TbGaAs (P-6m2)

TbGaAs was built from TbInAs (P-6m2; itself made from TbSi2 by substitution) by replacing In by Ga.

Method
The geometry is from PBEsol (VASP, 500 eV cutoff) under symmetry constraints. Values from the machine-learned potential MACE-MPA-0 follow a separate relaxation.

Computing times, on virtual CPUs of a shared Intel Xeon server
Method | k-points | One run
PBEsol (VASP) | 9×9×9 | 14 min on 2 CPUs
MACE-MPA-0 | n/a | under 1 s on 1 CPU
One run is the wall time to compute the 3-atom cell from scratch, at fixed geometry with those k-points, plus any analysis of its bands, orbitals and charges, which differs between methods.

A machine-learned potential finds that this structure, once disturbed, distorts and gains at least 75 meV per atom. PBEsol: Without U the 4f levels lie too near the Fermi level. The Fermi velocity is from interpolated bands, which at times puts it 10 to 20% too low. The density of states is a broadened average over interpolated bands, and can be 20% or more from the value at the Fermi level itself. The spins were started parallel, and another order may lie lower.

Properties
Property | PBEsol | MACE-MPA-0
Formation energy (eV/atom) | −0.707 | −0.685
Spin moment per atom (μB) | 1.91 | n/a
Volume per atom (Å³) | 20.85 | 21.19
Density of states at E_F (states/eV per atom) | 3.16 | n/a
Mean Fermi velocity (10⁵ m/s) | 0.9 | n/a

It has no band gap in PBEsol, and the states at the Fermi level are mainly Tb f. Local-orbital LDA in the program PySCF disagrees on the density of states at E_F, giving 2.15 states/eV per atom.

Stability
At 0 K, MACE-MPA-0 finds it unstable against strain.

Structure
data_TbGaAs
_symmetry_space_group_name_H-M 'P-6m2'
_symmetry_Int_Tables_number 187
_cell_length_a 4.375
_cell_length_b 4.375
_cell_length_c 3.774
_cell_angle_alpha 90
_cell_angle_beta 90
_cell_angle_gamma 120
loop_
_atom_site_label
_atom_site_fract_x
_atom_site_fract_y
_atom_site_fract_z
As1 0 0 0.5
Ga1 0.3333 0.6667 0.5
Tb1 0.6667 0.3333 0